Relaxed structures: ZrSi2

A uniaxial stress strained ZrSi2 along [100]. Positive strain is tensile. The atoms and the rest of the lattice relaxed, so that the only stress is the imposed one.

ZrSi2 (Cmcm), relaxed in MS-B86bl (VASP):
{"group": "Cmcm", "cell": {"a": 3.701, "b": 14.744, "c": 3.672}, "sites": [["Si", "4c", 0, 0.2504, 0.75], ["Si", "4c", 0, 0.4467, 0.25], ["Zr", "4c", 0, 0.1053, 0.25]]}

ZrSi2 (Cmcm), -3% uniaxial strain along [100], relaxed in r2SCAN (our DFT code):
{"group": "Cmcm", "cell": {"a": 3.578, "b": 15.019, "c": 3.691}, "sites": [["Si", "4c", 0, 0.2495, 0.75], ["Si", "4c", 0, 0.4497, 0.25], ["Zr", "4c", 0, 0.1065, 0.25]]}

ZrSi2 (Cmcm), -3% uniaxial strain along [100], relaxed in PBEsol (our DFT code):
{"group": "Cmcm", "cell": {"a": 3.564, "b": 14.714, "c": 3.686}, "sites": [["Si", "4c", 0, 0.2491, 0.25], ["Si", "4c", 0, 0.4474, 0.75], ["Zr", "4c", 0, 0.1054, 0.75]]}

ZrSi2 (Cmcm), -3% uniaxial strain along [100], relaxed in MS-B86bl (VASP):
{"group": "Cmcm", "cell": {"a": 3.59, "b": 14.901, "c": 3.698}, "sites": [["Si", "4c", 0, 0.2495, 0.75], ["Si", "4c", 0, 0.4481, 0.25], ["Zr", "4c", 0, 0.106, 0.25]]}

ZrSi2 (Cmcm), -3% uniaxial strain along [100], relaxed in HSE06 (our DFT code):
{"group": "Cmcm", "cell": {"a": 3.564, "b": 14.906, "c": 3.685}, "sites": [["Si", "4c", 0, 0.2493, 0.75], ["Si", "4c", 0, 0.4487, 0.25], ["Zr", "4c", 0, 0.1063, 0.25]]}

ZrSi2 (Cmcm), -1.5% uniaxial strain along [100], relaxed in r2SCAN (our DFT code):
{"group": "Cmcm", "cell": {"a": 3.633, "b": 14.936, "c": 3.679}, "sites": [["Si", "4c", 0, 0.2499, 0.25], ["Si", "4c", 0, 0.449, 0.75], ["Zr", "4c", 0, 0.1062, 0.75]]}

ZrSi2 (Cmcm), -1.5% uniaxial strain along [100], relaxed in PBEsol (our DFT code):
{"group": "Cmcm", "cell": {"a": 3.619, "b": 14.636, "c": 3.671}, "sites": [["Si", "4c", 0, 0.2497, 0.75], ["Si", "4c", 0, 0.4467, 0.25], ["Zr", "4c", 0, 0.105, 0.25]]}

ZrSi2 (Cmcm), -1.5% uniaxial strain along [100], relaxed in MS-B86bl (VASP):
{"group": "Cmcm", "cell": {"a": 3.645, "b": 14.817, "c": 3.685}, "sites": [["Si", "4c", 0, 0.25, 0.75], ["Si", "4c", 0, 0.4474, 0.25], ["Zr", "4c", 0, 0.1056, 0.25]]}

ZrSi2 (Cmcm), -1.5% uniaxial strain along [100], relaxed in HSE06 (our DFT code):
{"group": "Cmcm", "cell": {"a": 3.619, "b": 14.836, "c": 3.672}, "sites": [["Si", "4c", 0, 0.2497, 0.75], ["Si", "4c", 0, 0.448, 0.25], ["Zr", "4c", 0, 0.106, 0.25]]}

ZrSi2 (Cmcm), +1.5% uniaxial strain along [100], relaxed in MS-B86bl (VASP):
{"group": "Cmcm", "cell": {"a": 3.756, "b": 14.677, "c": 3.659}, "sites": [["Si", "4c", 0, 0.2509, 0.25], ["Si", "4c", 0, 0.4461, 0.75], ["Zr", "4c", 0, 0.1051, 0.75]]}

ZrSi2 (Cmcm), +1.5% uniaxial strain along [100], relaxed in HSE06 (our DFT code):
{"group": "Cmcm", "cell": {"a": 3.729, "b": 14.68, "c": 3.65}, "sites": [["Si", "4c", 0, 0.2504, 0.25], ["Si", "4c", 0, 0.4466, 0.75], ["Zr", "4c", 0, 0.1053, 0.75]]}

ZrSi2 (Cmcm), +3% uniaxial strain along [100], relaxed in r2SCAN (our DFT code):
{"group": "Cmcm", "cell": {"a": 3.799, "b": 14.727, "c": 3.643}, "sites": [["Si", "4c", 0, 0.251, 0.25], ["Si", "4c", 0, 0.4472, 0.75], ["Zr", "4c", 0, 0.1054, 0.75]]}

ZrSi2 (Cmcm), +3% uniaxial strain along [100], relaxed in PBEsol (our DFT code):
{"group": "Cmcm", "cell": {"a": 3.785, "b": 14.429, "c": 3.63}, "sites": [["Si", "4c", 0, 0.2511, 0.25], ["Si", "4c", 0, 0.4447, 0.75], ["Zr", "4c", 0, 0.1041, 0.75]]}

ZrSi2 (Cmcm), +3% uniaxial strain along [100], relaxed in MS-B86bl (VASP):
{"group": "Cmcm", "cell": {"a": 3.812, "b": 14.612, "c": 3.647}, "sites": [["Si", "4c", 0, 0.2512, 0.25], ["Si", "4c", 0, 0.4455, 0.75], ["Zr", "4c", 0, 0.1048, 0.75]]}

ZrSi2 (Cmcm), +3% uniaxial strain along [100], relaxed in HSE06 (our DFT code):
{"group": "Cmcm", "cell": {"a": 3.784, "b": 14.598, "c": 3.638}, "sites": [["Si", "4c", 0, 0.2508, 0.25], ["Si", "4c", 0, 0.4459, 0.75], ["Zr", "4c", 0, 0.1049, 0.75]]}

ZrSi2 (Cmcm), +3% uniaxial strain along [100], other dimensions held, relaxed in r2SCAN (our DFT code):
{"group": "Cmcm", "cell": {"a": 3.799, "b": 14.864, "c": 3.667}, "sites": [["Si", "4c", 0, 0.2508, 0.25], ["Si", "4c", 0, 0.4478, 0.75], ["Zr", "4c", 0, 0.1058, 0.75]]}

ZrSi2 (Cmcm), +3% uniaxial strain along [100], other dimensions held, relaxed in PBEsol (our DFT code):
{"group": "Cmcm", "cell": {"a": 3.785, "b": 14.565, "c": 3.657}, "sites": [["Si", "4c", 0, 0.2509, 0.25], ["Si", "4c", 0, 0.4454, 0.75], ["Zr", "4c", 0, 0.1045, 0.75]]}

ZrSi2 (Cmcm), +3% uniaxial strain along [100], other dimensions held, relaxed in MS-B86bl (VASP):
{"group": "Cmcm", "cell": {"a": 3.812, "b": 14.744, "c": 3.672}, "sites": [["Si", "4c", 0, 0.251, 0.25], ["Si", "4c", 0, 0.4461, 0.75], ["Zr", "4c", 0, 0.1052, 0.75]]}

ZrSi2 (Cmcm), +3% uniaxial strain along [100], other dimensions held, relaxed in HSE06 (our DFT code):
{"group": "Cmcm", "cell": {"a": 3.784, "b": 14.766, "c": 3.66}, "sites": [["Si", "4c", 0, 0.2507, 0.25], ["Si", "4c", 0, 0.4466, 0.75], ["Zr", "4c", 0, 0.1055, 0.75]]}
